Relaxed structures: In7Te10

In In7Te10, one In atom in 14 (site 1 of 3) was replaced by Mg, Ti or Ni. All runs used one cell of 34 atoms, in which the atoms and the lattice relaxed.

Mg substituting for In (site 1 of 3) in In7Te10 (R32), 1 in 14, relaxed in r2SCAN:
{"group": "R3", "cell": {"a": 15.3, "c": 19.142}, "sites": [["In", "3a", 0, 0, 0.9378], ["In", "9b", 0.0055, 0.5847, 0.7489], ["In", "9b", 0.0781, 0.8846, 0.2687], ["In", "9b", 0.089, 0.749, 0.5826], ["In", "9b", 0.1909, 0.1163, 0.729], ["Mg", "3a", 0, 0, 0.0874], ["Te", "3a", 0, 0, 0.3332], ["Te", "3a", 0, 0, 0.6624], ["Te", "9b", 0.0002, 0.4141, 0.0019], ["Te", "9b", 0.0017, 0.831, 0.499], ["Te", "9b", 0.0273, 0.5611, 0.3947], ["Te", "9b", 0.0501, 0.1942, 0.1304], ["Te", "9b", 0.1322, 0.7701, 0.9368], ["Te", "9b", 0.1886, 0.0491, 0.8676]]}

Mg substituting for In (site 1 of 3) in In7Te10 (R32), 1 in 14, relaxed in PBEsol:
{"group": "R3", "cell": {"a": 14.862, "c": 18.793}, "sites": [["In", "3a", 0, 0, 0.9393], ["In", "9b", 0.0016, 0.5785, 0.7483], ["In", "9b", 0.0835, 0.8883, 0.2679], ["In", "9b", 0.0921, 0.7558, 0.5826], ["In", "9b", 0.1916, 0.1122, 0.7297], ["Mg", "3a", 0, 0, 0.0895], ["Te", "3a", 0, 0, 0.3376], ["Te", "3a", 0, 0, 0.6568], ["Te", "9b", 0.001, 0.4028, 0.0031], ["Te", "9b", 0.0028, 0.8418, 0.4983], ["Te", "9b", 0.0273, 0.5607, 0.3983], ["Te", "9b", 0.0409, 0.1974, 0.1294], ["Te", "9b", 0.1323, 0.7703, 0.9326], ["Te", "9b", 0.1831, 0.4772, 0.5354]]}

Ti substituting for In (site 1 of 3) in In7Te10 (R32), 1 in 14, spin-polarized, relaxed in r2SCAN:
{"group": "R3", "cell": {"a": 15.285, "c": 19.131}, "sites": [["In", "3a", 0, 0, 0.9415], ["In", "9b", 0.0029, 0.5864, 0.7468], ["In", "9b", 0.0813, 0.8861, 0.271], ["In", "9b", 0.0883, 0.7502, 0.5822], ["In", "9b", 0.1921, 0.1123, 0.7292], ["Te", "3a", 0, 0, 0.3334], ["Te", "3a", 0, 0, 0.6631], ["Te", "9b", 0.0312, 0.5641, 0.3943], ["Te", "9b", 0.0513, 0.1896, 0.1278], ["Te", "9b", 0.0749, 0.3336, 0.334], ["Te", "9b", 0.1322, 0.7683, 0.9355], ["Te", "9b", 0.1652, 0.6702, 0.1666], ["Te", "9b", 0.1881, 0.0493, 0.8696], ["Ti", "3a", 0, 0, 0.0906]]}

Ti substituting for In (site 1 of 3) in In7Te10 (R32), 1 in 14, spin-polarized, relaxed in PBEsol:
{"group": "R3", "cell": {"a": 14.862, "c": 18.724}, "sites": [["In", "3a", 0, 0, 0.9465], ["In", "9b", 0.0859, 0.751, 0.0787], ["In", "9b", 0.0865, 0.8898, 0.2685], ["In", "9b", 0.0917, 0.7573, 0.5827], ["In", "9b", 0.1925, 0.1081, 0.7304], ["Te", "3a", 0, 0, 0.3365], ["Te", "3a", 0, 0, 0.6576], ["Te", "9b", 0.0003, 0.3975, 0.0014], ["Te", "9b", 0.0315, 0.5636, 0.3986], ["Te", "9b", 0.0421, 0.1922, 0.1244], ["Te", "9b", 0.1318, 0.7685, 0.9304], ["Te", "9b", 0.1633, 0.1572, 0.5011], ["Te", "9b", 0.1849, 0.4786, 0.5385], ["Ti", "3a", 0, 0, 0.0959]]}

Ni substituting for In (site 1 of 3) in In7Te10 (R32), 1 in 14, spin-polarized, relaxed in r2SCAN:
{"group": "R3", "cell": {"a": 15.248, "c": 18.637}, "sites": [["In", "3a", 0, 0, 0.949], ["In", "9b", 0.0042, 0.5833, 0.7473], ["In", "9b", 0.0844, 0.8916, 0.265], ["In", "9b", 0.0851, 0.751, 0.5842], ["In", "9b", 0.1932, 0.1106, 0.7322], ["Ni", "3a", 0, 0, 0.0894], ["Te", "3a", 0, 0, 0.333], ["Te", "3a", 0, 0, 0.6655], ["Te", "9b", 0.0002, 0.4063, 0.9998], ["Te", "9b", 0.0332, 0.567, 0.3992], ["Te", "9b", 0.046, 0.1782, 0.1173], ["Te", "9b", 0.1317, 0.7646, 0.9323], ["Te", "9b", 0.1682, 0.6698, 0.1657], ["Te", "9b", 0.1889, 0.0479, 0.8782]]}

Ni substituting for In (site 1 of 3) in In7Te10 (R32), 1 in 14, spin-polarized, relaxed in PBEsol (doubtful):
{"group": "R3", "cell": {"a": 14.824, "c": 18.232}, "sites": [["In", "3a", 0, 0, 0.9545], ["In", "9b", 0.0041, 0.5801, 0.2528], ["In", "9b", 0.0908, 0.8971, 0.2601], ["In", "9b", 0.0914, 0.7572, 0.0811], ["In", "9b", 0.1943, 0.1066, 0.7353], ["Ni", "3a", 0, 0, 0.0929], ["Te", "3a", 0, 0, 0.3351], ["Te", "3a", 0, 0, 0.6623], ["Te", "9b", 0.0009, 0.8455, 0.4986], ["Te", "9b", 0.0328, 0.5674, 0.4048], ["Te", "9b", 0.0359, 0.1783, 0.111], ["Te", "9b", 0.064, 0.3357, 0.3305], ["Te", "9b", 0.1314, 0.7631, 0.9283], ["Te", "9b", 0.1828, 0.4767, 0.5492]]}
